Computed properties of Hf4InAl (P-6m2)

Hf4InAl was derived from Sc4InAl (P-6m2) by replacing Sc by Hf.

How was it computed?
We optimised the atoms and lattice with plane-wave r2SCAN in our DFT code, keeping the symmetry. For comparison we relaxed it with PBEsol (our DFT code).

Computing times, on virtual CPUs of a shared Intel Xeon server
Method | k-points | One run
r2SCAN (our DFT code) | 9×9×7 | 2.5 min on 1 CPU
PBEsol (our DFT code) | 9×9×7 | 1.8 min on 1 CPU
LAK (VASP) | 9×9×7 | not given
HSE06 (our DFT code) | 7×7×6 | 2.5 min on 6 CPUs
One run is the wall time to compute the 6-atom cell from scratch, at fixed geometry with those k-points, plus any analysis of its bands, orbitals and charges, which differs between methods.

The plasma energy is the unscreened one, from the bands' slopes on the Fermi surface, which was sampled on a fine grid of its own, and not on the k-mesh. It is not the plasmon's energy, which is shifted by transitions between bands. Among metals that have been measured, Drude fits to optical data mostly come within 10% of such values for simple and noble metals. They are up to about 40% lower for transition metals and their compounds, and lower still for strongly correlated ones. The mean over directions is a root mean square, and can be far from the value in any one direction: here the values in the basal plane and along c differ by a factor of up to 1.5. Spin-orbit coupling can matter with Hf: in tests on metals with 5d elements, it lowered the plasma energy by 5% typically and 17% at most. The resistivity is only the part that phonons cause in a perfect, ordered crystal, by the Boltzmann equation with harmonic phonons and no thermal expansion. In tests, half of 74 compounds measured 1.1 to 2 times r2SCAN's value, or 1.2 to 2.1 times PBEsol's, in part from their defects. A quarter measured more, carbides often several times as much, and a few about a third less than was computed. Spin-orbit coupling is left out, and can matter with Hf: in tests with Ta, W, Re, Ir and Pt, leaving it out put the resistivity 4 to 36% low. With a mean free path under about 3 nm a real metal's resistivity begins to saturate. That is left out, and may be why PBEsol puts titanium's and vanadium's about 25% high. Vanadium's is 60% high in r2SCAN, which makes its coupling too strong. The mean over directions is the inverse of the mean conductivity, and is near a polycrystal's value.

What does the calculation predict?
Property | Method and value
Formation energy (eV/atom) | r2SCAN gives −0.230, PBEsol gives −0.204
Volume per atom (Å³) | r2SCAN gives 20.68, PBEsol gives 20.19
Resistivity from phonons at 300 K (mean over directions), in μΩ cm | r2SCAN gives 59.8, PBEsol gives 54.4
Drude plasma energy (mean over directions), in eV | r2SCAN gives 3.67, PBEsol gives 3.84

It has no band gap in r2SCAN, and the states at the Fermi level are mainly Hf d. It has none in HSE06 either.

What is known of its stability?
At 0 K, r2SCAN finds no imaginary vibration in a supercell of 48 atoms.

Where are the atoms?
The crystal is hexagonal (P-6m2). Its primitive cell in fractional coordinates:
a, b, c = 4.907, 4.907, 5.949 Å; α, β, γ = 90°, 90°, 120°
Al 0.3333 0.6667 0
Hf 0 0 0
Hf 0.3333 0.6667 0.5
Hf 0.6667 0.3333 0.243
Hf 0.6667 0.3333 0.757
In 0 0 0.5